Ca3SiO4Br2 (P-1)

The starting structure is a calculated one from the Materials Cloud three-dimensional crystals database, as copied in the data set Massive Atomic Diversity.

Method
The geometry is from r2SCAN (VASP, 520 eV cutoff) under symmetry constraints. Single-point runs followed with the hybrid HSE06 (VASP). Values from PBEsol (Quantum ESPRESSO) follow a separate relaxation.

Computing times, on virtual CPUs of a shared AMD EPYC server
Method | k-points | One run
r2SCAN (VASP) | 4×3×3 | not given
r2SCAN (GPAW) | 4×3×3 | 61 min on 8 CPUs
PBEsol (Quantum ESPRESSO) | 4×3×3 | not given
r2SCAN+rVV10 (VASP) | 4×3×3 | not given
HSE06 (VASP) | 3×2×2 | not given
One run is the wall time to compute the 20-atom cell from scratch, at fixed geometry with those k-points, plus any analysis of its bands, orbitals and charges, which differs between methods. Semilocal runs correct the energies, forces and stresses of HSE06 (VASP) for a coarse k-mesh, and a single run's time leaves them out.

The formation energy's elemental references include the Br2 molecule. The HSE06 k-mesh is coarse, which can put its gap about 0.05 eV off.

Structure
The crystal is triclinic, P-1 (No. 2), with a = 5.979 Å, b = 7.605 Å, c = 8.411 Å, α = 103.0°, β = 104.8°, γ = 90.1°. Its sites are O 2i (0.786, 0.085, 0.034), 2i (0.784, 0.434, 0.032), 2i (0.401, 0.211, 0.845), 2i (0.510, 0.295, 0.177); Si 2i (0.622, 0.254, 0.013); Ca 2i (0.123, 0.259, 0.030), 2i (0.684, 0.077, 0.301), 2i (0.320, 0.425, 0.698); Br 2i (0.205, 0.601, 0.396), 2i (0.212, 0.097, 0.399).

Properties
Band gap (eV): r2SCAN gives 5.13, HSE06 gives 5.78, PBEsol gives 4.37
Formation energy (eV/atom): r2SCAN gives −3.072, PBEsol gives −2.877
Volume per atom (Å³): r2SCAN gives 17.97, PBEsol gives 17.54
Harmonic-mean electron mass (m_e): r2SCAN gives 0.400, HSE06 gives 0.377

In r2SCAN the gap is nearly direct; the valence edge is mainly O p.

Stability
At 0 K, the machine-learned potential MACE-MPA-0 finds no imaginary vibration in a supercell of 40 atoms.